HfZr2Pd (P4/mmm)

HfZr2Pd was derived from HfZr2Ag (P4/mmm) by replacing Ag by Pd.

r2SCAN: meta-GGA DFT, gave the structure
HSE06: hybrid DFT, relaxed for itself

Computing times, on virtual CPUs of a shared Intel Xeon server
Method | k-points | One run
r2SCAN | 12×12×5 | 51 s on 1 CPU
r2SCAN+D3(BJ) | 12×12×5 | 39 s on 1 CPU
HISS | 10×10×4 | 69 s on 4 CPUs
HSE06 | 10×10×4 | 72 s on 4 CPUs
One run is the wall time to compute the 4-atom cell from scratch, at fixed geometry with those k-points, plus any analysis of its bands, orbitals and charges, which differs between methods.

The plasma energy is the unscreened one, from the bands' slopes on the Fermi surface, which was sampled on a fine grid of its own, and not on the k-mesh. It is not the plasmon's energy, which is shifted by transitions between bands. Among metals that have been measured, Drude fits to optical data mostly come within 10% of such values for simple and noble metals. They are up to about 40% lower for transition metals and their compounds, and lower still for strongly correlated ones. The mean over directions is a root mean square. Spin-orbit coupling can matter with Hf: in tests on metals with 5d elements, it lowered the plasma energy by 5% typically and 17% at most. The resistivity is only the part that phonons cause in a perfect, ordered crystal, by the Boltzmann equation with harmonic phonons and no thermal expansion. In tests, half of 74 compounds measured 1.1 to 2 times r2SCAN's value, or 1.2 to 2.1 times PBEsol's, in part from their defects. A quarter measured more, carbides often several times as much, and a few about a third less than was computed. Spin-orbit coupling is left out, and can matter with Hf: in tests with Ta, W, Re, Ir and Pt, leaving it out put the resistivity 4 to 36% low. The mean over directions is the inverse of the mean conductivity, and is near a polycrystal's value. HSE06 tends to make a metal's bands too wide and its moments too large, so a GGA is often nearer to measurement.

The crystal is tetragonal (P4/mmm). Its primitive cell in fractional coordinates:
a, b, c = 3.28, 3.28, 7.608 Å; α, β, γ = 90°, 90°, 90°
Zr 0.5 0.5 0.2718
Zr 0.5 0.5 0.7282
Pd 0 0 0.5
Hf 0 0 0

At 0 K, r2SCAN finds no imaginary vibration in a supercell of 128 atoms.

Method | Formation energy (eV/atom) | Volume per atom (Å³) | Resistivity from phonons at 300 K (mean over directions), in μΩ cm | Drude plasma energy (mean over directions), in eV
r2SCAN | −0.359 | 20.46 | 44.8 | 3.93
HSE06 | −0.384 | 20.56 | n/a | n/a

It has no band gap in r2SCAN. It has none in HISS or HSE06 either.